Relaxed structures: Hf2Zr3C5

Biaxial strain was applied to Hf2Zr3C5 in the (10-10) plane. Positive strain is tensile. Indices refer to the conventional cell of the ordered crystal (R-3m). On the cubic axes of the simpler crystal in which Zr and Hf aren't told apart, (10-10) is of the type {211}. The atoms and the rest of the lattice relaxed, so that the only stress is the imposed one.

Hf2Zr3C5 (R-3m), relaxed in PBE (VASP):
{"group": "R-3m", "cell": {"a": 3.313, "c": 40.576}, "sites": [["C", "3b", 0, 0, 0.5], ["C", "6c", 0, 0, 0.101], ["C", "6c", 0, 0, 0.2997], ["Hf", "6c", 0, 0, 0.1996], ["Zr", "3a", 0, 0, 0], ["Zr", "6c", 0, 0, 0.4005]]}

Hf2Zr3C5 (R-3m), -1% biaxial strain in the (10-10) plane, relaxed in PBE (VASP):
{"group": "C2/m", "cell": {"a": 5.768, "b": 3.28, "c": 13.525, "beta": 98.09}, "sites": [["C", "2d", 0, 0.5, 0.5], ["C", "4i", 0.1011, 0, 0.3029], ["C", "4i", 0.2003, 0.5, 0.1009], ["Hf", "4i", 0.1995, 0, 0.5988], ["Zr", "2a", 0, 0, 0], ["Zr", "4i", 0.0993, 0.5, 0.7984]]}

Hf2Zr3C5 (R-3m), -0.5% biaxial strain in the (10-10) plane, relaxed in PBE (VASP):
{"group": "C2/m", "cell": {"a": 5.753, "b": 3.296, "c": 13.593, "beta": 98.07}, "sites": [["C", "2d", 0, 0.5, 0.5], ["C", "4i", 0.101, 0, 0.3029], ["C", "4i", 0.2003, 0.5, 0.1009], ["Hf", "4i", 0.1995, 0, 0.5988], ["Zr", "2a", 0, 0, 0], ["Zr", "4i", 0.0994, 0.5, 0.7984]]}

Hf2Zr3C5 (R-3m), +0.5% biaxial strain in the (10-10) plane, relaxed in PBE (VASP):
{"group": "C2/m", "cell": {"a": 5.724, "b": 3.33, "c": 13.727, "beta": 98.02}, "sites": [["C", "2d", 0, 0.5, 0.5], ["C", "4i", 0.101, 0, 0.303], ["C", "4i", 0.2003, 0.5, 0.1009], ["Hf", "4i", 0.1996, 0, 0.5988], ["Zr", "2a", 0, 0, 0], ["Zr", "4i", 0.0995, 0.5, 0.7984]]}

Hf2Zr3C5 (R-3m), +1% biaxial strain in the (10-10) plane, relaxed in PBE (VASP):
{"group": "C2/m", "cell": {"a": 5.709, "b": 3.346, "c": 13.795, "beta": 97.99}, "sites": [["C", "2d", 0, 0.5, 0.5], ["C", "4i", 0.1009, 0, 0.303], ["C", "4i", 0.2003, 0.5, 0.1009], ["Hf", "4i", 0.1997, 0, 0.5988], ["Zr", "2a", 0, 0, 0], ["Zr", "4i", 0.0996, 0.5, 0.7984]]}

Hf2Zr3C5 (R-3m), +1% biaxial strain in the (10-10) plane, other dimensions held, relaxed in PBE (VASP):
{"group": "C2/m", "cell": {"a": 5.738, "b": 3.346, "c": 13.794, "beta": 97.97}, "sites": [["C", "2d", 0, 0.5, 0.5], ["C", "4i", 0.101, 0, 0.303], ["C", "4i", 0.2003, 0.5, 0.1009], ["Hf", "4i", 0.1997, 0, 0.5988], ["Zr", "2a", 0, 0, 0], ["Zr", "4i", 0.0995, 0.5, 0.7984]]}
